Computed properties of VPt4Ni3Si4 (Pm)

This crystal was derived from CoPt4Ni3Si4 (Pm; itself made from Ni2Si by substitution) by replacing Co by V.

Structure relaxed by r2SCAN in the program VASP. Also run on that structure: BEEF-vdW (VASP). Relaxed separately: PBEsol (VASP) and the machine-learned potential SevenNet-0.

Computing times, on virtual CPUs of a shared Intel Xeon server
Method | k-points | One run
r2SCAN (VASP) | 6×9×5 | not given
r2SCAN (GPAW) | 6×9×5 | 16 min on 8 CPUs
PBEsol (VASP) | 6×9×5 | not given
BEEF-vdW (VASP) | 6×9×5 | not given
SevenNet-0 | n/a | under 1 s on 1 CPU
One run is the wall time to compute the 12-atom cell from scratch, at fixed geometry with those k-points, plus any analysis of its bands, orbitals and charges, which differs between methods.

The properties listed below are for a state with no moment on Ni. BEEF-vdW is a GGA with nonlocal correlation for dispersion forces, fitted with surface chemistry in mind. The density of states is a broadened average over interpolated bands, and can be 20% or more from the value at the Fermi level itself.

Formation energy (eV/atom): r2SCAN gives −0.598, PBEsol gives −0.642, SevenNet-0 gives −0.645
Volume per atom (Å³): r2SCAN gives 13.00, PBEsol gives 12.84, SevenNet-0 gives 13.22
Bulk modulus (GPa): SevenNet-0 gives 188
Density of states within 0.4 eV of E_F (states/eV per atom): r2SCAN gives 0.54, PBEsol gives 0.59, BEEF-vdW gives 0.59

It has no band gap in r2SCAN, and the states at the Fermi level are mainly V d, Ni d and Pt d.

At 0 K, SevenNet-0 finds no imaginary vibration in a supercell of 24 atoms.

data_VPt4Ni3Si4
_symmetry_space_group_name_H-M 'Pm'
_symmetry_Int_Tables_number 6
_cell_length_a 5.953
_cell_length_b 3.681
_cell_length_c 7.119
_cell_angle_alpha 90
_cell_angle_beta 90.44
_cell_angle_gamma 90
loop_
_atom_site_label
_atom_site_fract_x
_atom_site_fract_y
_atom_site_fract_z
Si1 0.2577 0 0.6255
Si2 0.7565 0.5 0.3609
Si3 0.7409 0 0.8859
Si4 0.2625 0.5 0.1253
V1 0.9707 0 0.1801
Ni1 0.36 0 0.9359
Ni2 0.6363 0.5 0.0576
Ni3 0.144 0.5 0.426
Pt1 0.4552 0 0.3157
Pt2 0.5208 0.5 0.664
Pt3 0.0253 0.5 0.8571
Pt4 0.8701 0 0.566